Relaxed structures: ZnGeP2

Biaxial strain was applied to ZnGeP2 in the (110) plane. Positive strain is tensile. The atoms and the rest of the lattice relaxed, so that the only stress is the imposed one.

ZnGeP2 (I-42d), relaxed in vdW-DF2 (VASP):
{"group": "I-42d", "cell": {"a": 5.64, "c": 11.13}, "sites": [["Ge", "4b", 0, 0, 0.5], ["P", "8d", 0.2463, 0.25, 0.625], ["Zn", "4a", 0, 0, 0]]}

ZnGeP2 (I-42d), relaxed in HSEsol+SOC (our DFT code):
{"group": "I-42d", "cell": {"a": 5.423, "c": 10.661}, "sites": [["Ge", "4b", 0, 0, 0.5], ["P", "8d", 0.2441, 0.25, 0.625], ["Zn", "4a", 0, 0, 0]]}

ZnGeP2 (I-42d), -1% biaxial strain in the (110) plane, relaxed in r2SCAN (our DFT code):
{"group": "Fdd2", "cell": {"a": 7.626, "b": 7.745, "c": 10.623}, "sites": [["Ge", "8a", 0, 0, 0.7495], ["P", "16b", 0.0018, 0.2522, 0.1256], ["Zn", "8a", 0, 0, 0.2493]]}

ZnGeP2 (I-42d), -1% biaxial strain in the (110) plane, relaxed in HSEsol+SOC (our DFT code):
{"group": "Fdd2", "cell": {"a": 7.593, "b": 7.714, "c": 10.554}, "sites": [["Ge", "8a", 0, 0, 0.7495], ["P", "16b", 0.0026, 0.253, 0.1256], ["Zn", "8a", 0, 0, 0.2492]]}

ZnGeP2 (I-42d), -1% biaxial strain in the (110) plane, relaxed in LDA (CP2K):
{"group": "Fdd2", "cell": {"a": 7.53, "b": 7.65, "c": 10.502}, "sites": [["Ge", "8a", 0, 0, 0.7504], ["P", "16b", 0.0011, 0.2485, 0.8744], ["Zn", "8a", 0, 0, 0.2508]]}

ZnGeP2 (I-42d), -0.5% biaxial strain in the (110) plane, relaxed in r2SCAN (our DFT code):
{"group": "Fdd2", "cell": {"a": 7.665, "b": 7.723, "c": 10.677}, "sites": [["Ge", "8a", 0, 0, 0.7498], ["P", "16b", 0.002, 0.2521, 0.1253], ["Zn", "8a", 0, 0, 0.2497]]}

ZnGeP2 (I-42d), -0.5% biaxial strain in the (110) plane, relaxed in HSEsol+SOC (our DFT code):
{"group": "Fdd2", "cell": {"a": 7.631, "b": 7.691, "c": 10.607}, "sites": [["Ge", "8a", 0, 0, 0.7498], ["P", "16b", 0.0028, 0.253, 0.1253], ["Zn", "8a", 0, 0, 0.2496]]}

ZnGeP2 (I-42d), -0.5% biaxial strain in the (110) plane, relaxed in LDA (CP2K):
{"group": "Fdd2", "cell": {"a": 7.568, "b": 7.627, "c": 10.555}, "sites": [["Ge", "8a", 0, 0, 0.7498], ["P", "16b", 0.0013, 0.2515, 0.1253], ["Zn", "8a", 0, 0, 0.2496]]}

ZnGeP2 (I-42d), +0.5% biaxial strain in the (110) plane, relaxed in r2SCAN (our DFT code):
{"group": "Fdd2", "cell": {"a": 7.683, "b": 7.742, "c": 10.784}, "sites": [["Ge", "8a", 0, 0, 0.5002], ["P", "16b", 0.0021, 0.2478, 0.6247], ["Zn", "8a", 0, 0, 0.0003]]}

ZnGeP2 (I-42d), +0.5% biaxial strain in the (110) plane, relaxed in PBEsol (our DFT code):
{"group": "Fdd2", "cell": {"a": 7.65, "b": 7.709, "c": 10.763}, "sites": [["Ge", "8a", 0, 0, 0.4998], ["P", "16b", 0.0008, 0.251, 0.8753], ["Zn", "8a", 0, 0, 0.9997]]}

ZnGeP2 (I-42d), +0.5% biaxial strain in the (110) plane, relaxed in HSE06 (our DFT code):
{"group": "Fdd2", "cell": {"a": 7.721, "b": 7.78, "c": 10.799}, "sites": [["Ge", "8a", 0, 0, 0.4998], ["P", "16b", 0.0037, 0.2539, 0.8753], ["Zn", "8a", 0, 0, 0.9997]]}

ZnGeP2 (I-42d), +0.5% biaxial strain in the (110) plane, relaxed in HSEsol+SOC (our DFT code):
{"group": "Fdd2", "cell": {"a": 7.648, "b": 7.708, "c": 10.714}, "sites": [["Ge", "8a", 0, 0, 0.5002], ["P", "16b", 0.0029, 0.2469, 0.6247], ["Zn", "8a", 0, 0, 0.0003]]}

ZnGeP2 (I-42d), +0.5% biaxial strain in the (110) plane, relaxed in LDA (CP2K):
{"group": "Fdd2", "cell": {"a": 7.586, "b": 7.644, "c": 10.661}, "sites": [["Ge", "8a", 0, 0, 0.4998], ["P", "16b", 0.0013, 0.2515, 0.8753], ["Zn", "8a", 0, 0, 0.9996]]}

ZnGeP2 (I-42d), +1% biaxial strain in the (110) plane, relaxed in r2SCAN (our DFT code):
{"group": "Fdd2", "cell": {"a": 7.665, "b": 7.78, "c": 10.838}, "sites": [["Ge", "8a", 0, 0, 0.5004], ["P", "16b", 0.002, 0.2476, 0.6245], ["Zn", "8a", 0, 0, 0.0006]]}

ZnGeP2 (I-42d), +1% biaxial strain in the (110) plane, relaxed in PBEsol (our DFT code):
{"group": "Fdd2", "cell": {"a": 7.63, "b": 7.748, "c": 10.816}, "sites": [["Ge", "8a", 0, 0, 0.5004], ["P", "16b", 0.0007, 0.2489, 0.6245], ["Zn", "8a", 0, 0, 0.0007]]}

ZnGeP2 (I-42d), +1% biaxial strain in the (110) plane, relaxed in vdW-DF2 (VASP):
{"group": "Fdd2", "cell": {"a": 7.943, "b": 8.056, "c": 11.241}, "sites": [["Ge", "8a", 0, 0, 0.5004], ["P", "16b", 0.0018, 0.248, 0.6247], ["Zn", "8a", 0, 0, 0.0003]]}

ZnGeP2 (I-42d), +1% biaxial strain in the (110) plane, relaxed in HSE06 (our DFT code):
{"group": "Fdd2", "cell": {"a": 7.702, "b": 7.819, "c": 10.852}, "sites": [["Ge", "8a", 0, 0, 0.5004], ["P", "16b", 0.0036, 0.246, 0.6245], ["Zn", "8a", 0, 0, 0.0006]]}

ZnGeP2 (I-42d), +1% biaxial strain in the (110) plane, relaxed in HSEsol+SOC (our DFT code):
{"group": "Fdd2", "cell": {"a": 7.629, "b": 7.746, "c": 10.767}, "sites": [["Ge", "8a", 0, 0, 0.4996], ["P", "16b", 0.0029, 0.2533, 0.8755], ["Zn", "8a", 0, 0, 0.9994]]}

ZnGeP2 (I-42d), +1% biaxial strain in the (110) plane, relaxed in LDA (CP2K):
{"group": "Fdd2", "cell": {"a": 7.566, "b": 7.683, "c": 10.714}, "sites": [["Ge", "8a", 0, 0, 0.5004], ["P", "16b", 0.0012, 0.2484, 0.6245], ["Zn", "8a", 0, 0, 0.0007]]}

ZnGeP2 (I-42d), +1% biaxial strain in the (110) plane, other dimensions held, relaxed in r2SCAN (our DFT code):
{"group": "Fdd2", "cell": {"a": 7.703, "b": 7.78, "c": 10.838}, "sites": [["Ge", "8a", 0, 0, 0.5003], ["P", "16b", 0.0022, 0.2476, 0.6247], ["Zn", "8a", 0, 0, 0.0004]]}

ZnGeP2 (I-42d), +1% biaxial strain in the (110) plane, other dimensions held, relaxed in PBEsol (our DFT code):
{"group": "Fdd2", "cell": {"a": 7.671, "b": 7.748, "c": 10.816}, "sites": [["Ge", "8a", 0, 0, 0.5003], ["P", "16b", 0.0009, 0.2489, 0.6247], ["Zn", "8a", 0, 0, 0.0004]]}

ZnGeP2 (I-42d), +1% biaxial strain in the (110) plane, other dimensions held, relaxed in HSE06 (our DFT code):
{"group": "Fdd2", "cell": {"a": 7.742, "b": 7.819, "c": 10.852}, "sites": [["Ge", "8a", 0, 0, 0.5003], ["P", "16b", 0.0038, 0.2459, 0.6247], ["Zn", "8a", 0, 0, 0.0004]]}

ZnGeP2 (I-42d), +1% biaxial strain in the (110) plane, other dimensions held, relaxed in HSEsol+SOC (our DFT code):
{"group": "Fdd2", "cell": {"a": 7.669, "b": 7.746, "c": 10.767}, "sites": [["Ge", "8a", 0, 0, 0.4997], ["P", "16b", 0.0031, 0.2533, 0.8753], ["Zn", "8a", 0, 0, 0.9996]]}

ZnGeP2 (I-42d), +1% biaxial strain in the (110) plane, other dimensions held, relaxed in LDA (CP2K):
{"group": "Fdd2", "cell": {"a": 7.606, "b": 7.683, "c": 10.714}, "sites": [["Ge", "8a", 0, 0, 0.5002], ["P", "16b", 0.0014, 0.2484, 0.6247], ["Zn", "8a", 0, 0, 0.0005]]}
